Relaxed structures: TiMoSe2Te2

One point defect at a time was put into TiMoSe2Te2: Ti vacancy; Te-on-Se antisite (next to 3 Mo); Se-on-Mo antisite. The perfect cell has 24 atoms. Its lattice was held, and the atoms relaxed.

TiMoSe2Te2 (P3m1), relaxed in rev-vdW-DF2 (VASP):
{"group": "P3m1", "cell": {"a": 3.495, "c": 13.366}, "sites": [["Mo", "1a", 0, 0, 0.7442], ["Se", "1a", 0, 0, 0.1249], ["Se", "1c", "2/3", "1/3", 0.6254], ["Te", "1a", 0, 0, 0.3838], ["Te", "1c", "2/3", "1/3", 0.8825], ["Ti", "1c", "2/3", "1/3", 0.2393]]}

A neutral Ti vacancy in TiMoSe2Te2 (P3m1), 24-atom cell, relaxed in rev-vdW-DF2 (VASP):
{"group": "P3m1", "cell": {"a": 6.991, "c": 13.366}, "sites": [["Mo", "1c", "2/3", "1/3", 0.7463], ["Mo", "3d", 0.1667, 0.3335, 0.7459], ["Se", "1a", 0, 0, 0.6273], ["Se", "1c", "2/3", "1/3", 0.1189], ["Se", "3d", 0.1653, 0.3306, 0.1267], ["Se", "3d", 0.5004, 0.0008, 0.6278], ["Te", "1a", 0, 0, 0.8843], ["Te", "1c", "2/3", "1/3", 0.3781], ["Te", "3d", 0.0003, 0.5002, 0.8848], ["Te", "3d", 0.178, 0.3559, 0.3866], ["Ti", "3d", 0.0045, 0.5022, 0.2301]]}

A neutral Te-on-Se antisite (next to 3 Mo) in TiMoSe2Te2 (P3m1), 24-atom cell, relaxed in rev-vdW-DF2 (VASP):
{"group": "P3m1", "cell": {"a": 6.991, "c": 13.366}, "sites": [["Mo", "1c", "2/3", "1/3", 0.7471], ["Mo", "3d", 0.1698, 0.3397, 0.7476], ["Se", "1c", "2/3", "1/3", 0.1232], ["Se", "3d", 0.1664, 0.3329, 0.1235], ["Se", "3d", 0.5, 0, 0.6281], ["Te", "1a", 0, 0, 0.6134], ["Te", "1a", 0, 0, 0.8822], ["Te", "1c", "2/3", "1/3", 0.3822], ["Te", "3d", 0.1674, 0.3348, 0.3815], ["Te", "3d", 0.5006, 0.0013, 0.8864], ["Ti", "1a", 0, 0, 0.2388], ["Ti", "3d", 0.5002, 0.0003, 0.2373]]}

A neutral Se-on-Mo antisite in TiMoSe2Te2 (P3m1), 24-atom cell, relaxed in rev-vdW-DF2 (VASP):
{"group": "P3m1", "cell": {"a": 6.991, "c": 13.366}, "sites": [["Mo", "3d", 0.5018, 0.0037, 0.7499], ["Se", "1a", 0, 0, 0.1269], ["Se", "1a", 0, 0, 0.6955], ["Se", "1b", "1/3", "2/3", 0.6341], ["Se", "3d", 0.3687, 0.1843, 0.6193], ["Se", "3d", 0.5, 0, 0.1255], ["Te", "1a", 0, 0, 0.3847], ["Te", "1b", "1/3", "2/3", 0.8861], ["Te", "3d", 0.0013, 0.5007, 0.3832], ["Te", "3d", 0.3451, 0.1726, 0.8931], ["Ti", "1b", "1/3", "2/3", 0.2385], ["Ti", "3d", 0.3331, 0.1665, 0.2404]]}
